Tetragonal PbSrHf2O6 from first principles

This crystal was derived from BaSrTi2O6 (P4mm; itself made from BaTiO3 by substitution) by replacing Ba by Pb, then replacing Ti by Hf.

VASP relaxed the cell in PBE, with PBE PAW potentials (O, Sr_sv, Hf_pv, Pb_d), a 520 eV cutoff, Gaussian smearing of 0.02 eV. That geometry also served for G0W0@PBE (VASP). A copy was also relaxed with the machine-learned potential SevenNet-0.

Computing times, on virtual CPUs of a shared Intel Xeon (Granite Rapids) server
Method | k-points | One run
PBE (VASP) | 6×6×3 | not given
r2SCAN (our DFT code) | 6×6×3 | 46 s on 1 CPU
HSE06 (our DFT code) | 3×3×2 | 72 s on 1 CPU
G0W0@PBE (VASP) | 3×3×1 | not given
SevenNet-0 | n/a | under 1 s on 1 CPU
One run is the wall time to compute the 10-atom cell from scratch, at fixed geometry with those k-points, plus any analysis of its bands, orbitals and charges, which differs between methods.

A machine-learned potential finds that this structure, once disturbed, distorts and gains at least 24 meV per atom. The G0W0@PBE k-mesh misses a band edge, which was reached by a step of 0.64 eV along the PBE bands. Spin-orbit coupling is left out of the properties listed below, though the crystal holds Pb.

The crystal is tetragonal, P4mm (No. 99), with a = 4.139 Å, c = 8.371 Å. Its sites are O 2c (0, 1/2, 0.025), 1a (0, 0, 0.281), 2c (0, 1/2, 0.516), 1a (0, 0, 0.783); Hf 1a (0, 0, 0.041), 1a (0, 0, 0.540); Sr 1b (1/2, 1/2, 0.316); Pb 1b (1/2, 1/2, 0.816).

Property | Method and value
Band gap (eV) | PBE gives 3.12, G0W0@PBE gives 3.79
Formation energy (eV/atom) | PBE gives −2.973, SevenNet-0 gives −2.995
Volume per atom (Å³) | PBE gives 14.34, SevenNet-0 gives 14.37
Harmonic-mean electron mass (m_e) | PBE gives 0.500
Long-wavelength refractive index | PBE gives 2.28

In PBE the gap is indirect; the valence edge is mainly O p; the conduction edge is mainly Pb p.

At 0 K, PBE finds it unstable, with imaginary vibration at the zone centre (down to 66i cm⁻¹).